Relaxed structures: Al3NPAs

A uniaxial stress strained Al3NPAs along [0001]. Positive strain is tensile. Indices refer to the conventional cell of the ordered crystal (P3m1). The atoms and the rest of the lattice relaxed, so that the only stress is the imposed one.

Al3NPAs (P3m1), relaxed in LDA (GPAW) (doubtful: the k-mesh, or the interpolation on it, may be too coarse):
{"group": "P3m1", "cell": {"a": 3.63, "c": 9.041}, "sites": [["Al", "1a", 0, 0, 0.0432], ["Al", "1b", "1/3", "2/3", 0.304], ["Al", "1c", "2/3", "1/3", 0.6615], ["As", "1c", "2/3", "1/3", 0.9282], ["N", "1a", 0, 0, 0.2511], ["P", "1b", "1/3", "2/3", 0.562]]}

Al3NPAs (P3m1), relaxed in r2SCAN+D4 (VASP) (doubtful: the k-mesh, or the interpolation on it, may be too coarse):
{"group": "P3m1", "cell": {"a": 3.648, "c": 9.055}, "sites": [["Al", "1a", 0, 0, 0.0426], ["Al", "1b", "1/3", "2/3", 0.3047], ["Al", "1c", "2/3", "1/3", 0.6613], ["As", "1c", "2/3", "1/3", 0.9283], ["N", "1a", 0, 0, 0.2504], ["P", "1b", "1/3", "2/3", 0.5628]]}

Al3NPAs (P3m1), -2.4% uniaxial strain along [0001], relaxed in PBEsol (ABINIT) (doubtful: the k-mesh, or the interpolation on it, may be too coarse):
{"group": "P3m1", "cell": {"a": 3.678, "c": 8.875}, "sites": [["Al", "1a", 0, 0, 0.042], ["Al", "1b", "1/3", "2/3", 0.3024], ["Al", "1c", "2/3", "1/3", 0.6594], ["As", "1c", "2/3", "1/3", 0.9293], ["N", "1a", 0, 0, 0.2531], ["P", "1b", "1/3", "2/3", 0.5638]]}

Al3NPAs (P3m1), -2.4% uniaxial strain along [0001], relaxed in LDA (GPAW) (doubtful: the k-mesh, or the interpolation on it, may be too coarse):
{"group": "P3m1", "cell": {"a": 3.654, "c": 8.822}, "sites": [["Al", "1a", 0, 0, 0.042], ["Al", "1b", "1/3", "2/3", 0.3026], ["Al", "1c", "2/3", "1/3", 0.6595], ["As", "1c", "2/3", "1/3", 0.9293], ["N", "1a", 0, 0, 0.253], ["P", "1b", "1/3", "2/3", 0.5636]]}

Al3NPAs (P3m1), -2.4% uniaxial strain along [0001], relaxed in r2SCAN+D4 (VASP) (doubtful: the k-mesh, or the interpolation on it, may be too coarse):
{"group": "P3m1", "cell": {"a": 3.671, "c": 8.839}, "sites": [["Al", "1a", 0, 0, 0.0411], ["Al", "1b", "1/3", "2/3", 0.3035], ["Al", "1c", "2/3", "1/3", 0.6595], ["As", "1c", "2/3", "1/3", 0.9295], ["N", "1a", 0, 0, 0.2521], ["P", "1b", "1/3", "2/3", 0.5643]]}

Al3NPAs (P3m1), -1.2% uniaxial strain along [0001], relaxed in PBEsol (ABINIT) (doubtful: the k-mesh, or the interpolation on it, may be too coarse):
{"group": "P3m1", "cell": {"a": 3.665, "c": 8.984}, "sites": [["Al", "1a", 0, 0, 0.0426], ["Al", "1b", "1/3", "2/3", 0.3031], ["Al", "1c", "2/3", "1/3", 0.6605], ["As", "1c", "2/3", "1/3", 0.9287], ["N", "1a", 0, 0, 0.2521], ["P", "1b", "1/3", "2/3", 0.5629]]}

Al3NPAs (P3m1), -1.2% uniaxial strain along [0001], relaxed in LDA (GPAW) (doubtful: the k-mesh, or the interpolation on it, may be too coarse):
{"group": "P3m1", "cell": {"a": 3.642, "c": 8.931}, "sites": [["Al", "1a", 0, 0, 0.0426], ["Al", "1b", "1/3", "2/3", 0.3033], ["Al", "1c", "2/3", "1/3", 0.6605], ["As", "1c", "2/3", "1/3", 0.9287], ["N", "1a", 0, 0, 0.2521], ["P", "1b", "1/3", "2/3", 0.5628]]}

Al3NPAs (P3m1), -1.2% uniaxial strain along [0001], relaxed in r2SCAN+D4 (VASP) (doubtful: the k-mesh, or the interpolation on it, may be too coarse):
{"group": "P3m1", "cell": {"a": 3.659, "c": 8.948}, "sites": [["Al", "1a", 0, 0, 0.042], ["Al", "1b", "1/3", "2/3", 0.3041], ["Al", "1c", "2/3", "1/3", 0.6604], ["As", "1c", "2/3", "1/3", 0.9288], ["N", "1a", 0, 0, 0.2512], ["P", "1b", "1/3", "2/3", 0.5635]]}

Al3NPAs (P3m1), +1.2% uniaxial strain along [0001], relaxed in PBEsol (ABINIT) (doubtful: the k-mesh, or the interpolation on it, may be too coarse):
{"group": "P3m1", "cell": {"a": 3.641, "c": 9.202}, "sites": [["Al", "1a", 0, 0, 0.045], ["Al", "1b", "1/3", "2/3", 0.304], ["Al", "1c", "2/3", "1/3", 0.6615], ["As", "1c", "2/3", "1/3", 0.9273], ["N", "1a", 0, 0, 0.2509], ["P", "1b", "1/3", "2/3", 0.5613]]}

Al3NPAs (P3m1), +1.2% uniaxial strain along [0001], relaxed in LDA (GPAW) (doubtful: the k-mesh, or the interpolation on it, may be too coarse):
{"group": "P3m1", "cell": {"a": 3.617, "c": 9.148}, "sites": [["Al", "1a", 0, 0, 0.0445], ["Al", "1b", "1/3", "2/3", 0.3043], ["Al", "1c", "2/3", "1/3", 0.6619], ["As", "1c", "2/3", "1/3", 0.9275], ["N", "1a", 0, 0, 0.2506], ["P", "1b", "1/3", "2/3", 0.5612]]}

Al3NPAs (P3m1), +1.2% uniaxial strain along [0001], relaxed in r2SCAN+D4 (VASP) (doubtful: the k-mesh, or the interpolation on it, may be too coarse):
{"group": "P3m1", "cell": {"a": 3.638, "c": 9.165}, "sites": [["Al", "1a", 0, 0, 0.0431], ["Al", "1b", "1/3", "2/3", 0.3052], ["Al", "1c", "2/3", "1/3", 0.6621], ["As", "1c", "2/3", "1/3", 0.9279], ["N", "1a", 0, 0, 0.2495], ["P", "1b", "1/3", "2/3", 0.5621]]}

Al3NPAs (P3m1), +2.4% uniaxial strain along [0001], relaxed in PBEsol (ABINIT) (doubtful: the k-mesh, or the interpolation on it, may be too coarse):
{"group": "P3m1", "cell": {"a": 3.63, "c": 9.311}, "sites": [["Al", "1a", 0, 0, 0.0458], ["Al", "1b", "1/3", "2/3", 0.3044], ["Al", "1c", "2/3", "1/3", 0.662], ["As", "1c", "2/3", "1/3", 0.9269], ["N", "1a", 0, 0, 0.2502], ["P", "1b", "1/3", "2/3", 0.5606]]}

Al3NPAs (P3m1), +2.4% uniaxial strain along [0001], relaxed in LDA (GPAW) (doubtful: the k-mesh, or the interpolation on it, may be too coarse):
{"group": "P3m1", "cell": {"a": 3.605, "c": 9.256}, "sites": [["Al", "1a", 0, 0, 0.0458], ["Al", "1b", "1/3", "2/3", 0.3046], ["Al", "1c", "2/3", "1/3", 0.6621], ["As", "1c", "2/3", "1/3", 0.9269], ["N", "1a", 0, 0, 0.2502], ["P", "1b", "1/3", "2/3", 0.5605]]}

Al3NPAs (P3m1), +2.4% uniaxial strain along [0001], relaxed in r2SCAN+D4 (VASP) (doubtful: the k-mesh, or the interpolation on it, may be too coarse):
{"group": "P3m1", "cell": {"a": 3.629, "c": 9.274}, "sites": [["Al", "1a", 0, 0, 0.0436], ["Al", "1b", "1/3", "2/3", 0.3056], ["Al", "1c", "2/3", "1/3", 0.6628], ["As", "1c", "2/3", "1/3", 0.9277], ["N", "1a", 0, 0, 0.2488], ["P", "1b", "1/3", "2/3", 0.5616]]}

Al3NPAs (P3m1), +2.4% uniaxial strain along [0001], other dimensions held, relaxed in PBEsol (ABINIT) (doubtful: the k-mesh, or the interpolation on it, may be too coarse):
{"group": "P3m1", "cell": {"a": 3.654, "c": 9.311}, "sites": [["Al", "1a", 0, 0, 0.0455], ["Al", "1b", "1/3", "2/3", 0.3043], ["Al", "1c", "2/3", "1/3", 0.6616], ["As", "1c", "2/3", "1/3", 0.9274], ["N", "1a", 0, 0, 0.25], ["P", "1b", "1/3", "2/3", 0.5613]]}

Al3NPAs (P3m1), +2.4% uniaxial strain along [0001], other dimensions held, relaxed in LDA (GPAW) (doubtful: the k-mesh, or the interpolation on it, may be too coarse):
{"group": "P3m1", "cell": {"a": 3.63, "c": 9.256}, "sites": [["Al", "1a", 0, 0, 0.0452], ["Al", "1b", "1/3", "2/3", 0.3045], ["Al", "1c", "2/3", "1/3", 0.6618], ["As", "1c", "2/3", "1/3", 0.9274], ["N", "1a", 0, 0, 0.2498], ["P", "1b", "1/3", "2/3", 0.5611]]}

Al3NPAs (P3m1), +2.4% uniaxial strain along [0001], other dimensions held, relaxed in r2SCAN+D4 (VASP) (doubtful: the k-mesh, or the interpolation on it, may be too coarse):
{"group": "P3m1", "cell": {"a": 3.647, "c": 9.274}, "sites": [["Al", "1a", 0, 0, 0.0433], ["Al", "1b", "1/3", "2/3", 0.3056], ["Al", "1c", "2/3", "1/3", 0.6624], ["As", "1c", "2/3", "1/3", 0.928], ["N", "1a", 0, 0, 0.2486], ["P", "1b", "1/3", "2/3", 0.562]]}
